Relaxed structures: SnSi2C3

In SnSi2C3, one Sn atom in 4 was replaced by Al or Ga. All runs used one cell of 24 atoms, in which the atoms and the lattice relaxed.

Al substituting for Sn in SnSi2C3 (P3m1), 1 in 4, relaxed in PBE (ABINIT):
{"group": "P3m1", "cell": {"a": 6.44, "c": 8.036}, "sites": [["Al", "1a", 0, 0, 0.7527], ["C", "1a", 0, 0, 0.011], ["C", "1b", "1/3", "2/3", 0.6348], ["C", "1c", "2/3", "1/3", 0.3361], ["C", "3d", 0, 0.5, 0.0253], ["C", "3d", 0.166, 0.3321, 0.3305], ["C", "3d", 0.3142, 0.1571, 0.642], ["Si", "1b", "1/3", "2/3", 0.4032], ["Si", "1c", "2/3", "1/3", 0.0991], ["Si", "3d", 0.1641, 0.3282, 0.0936], ["Si", "3d", 0.3304, 0.1652, 0.4105], ["Sn", "3d", 0.5012, 0.0024, 0.7525]]}

Ga substituting for Sn in SnSi2C3 (P3m1), 1 in 4, relaxed in PBE (ABINIT):
{"group": "P3m1", "cell": {"a": 6.448, "c": 8.046}, "sites": [["C", "1a", 0, 0, 0.0141], ["C", "1b", "1/3", "2/3", 0.6353], ["C", "1c", "2/3", "1/3", 0.3356], ["C", "3d", 0.1662, 0.3324, 0.3306], ["C", "3d", 0.3178, 0.1589, 0.641], ["C", "3d", 0.5, 0.0001, 0.0251], ["Ga", "1a", 0, 0, 0.7533], ["Si", "1b", "1/3", "2/3", 0.404], ["Si", "1c", "2/3", "1/3", 0.0987], ["Si", "3d", 0.1644, 0.3288, 0.0941], ["Si", "3d", 0.3306, 0.1653, 0.4097], ["Sn", "3d", 0.5009, 0.0018, 0.7525]]}
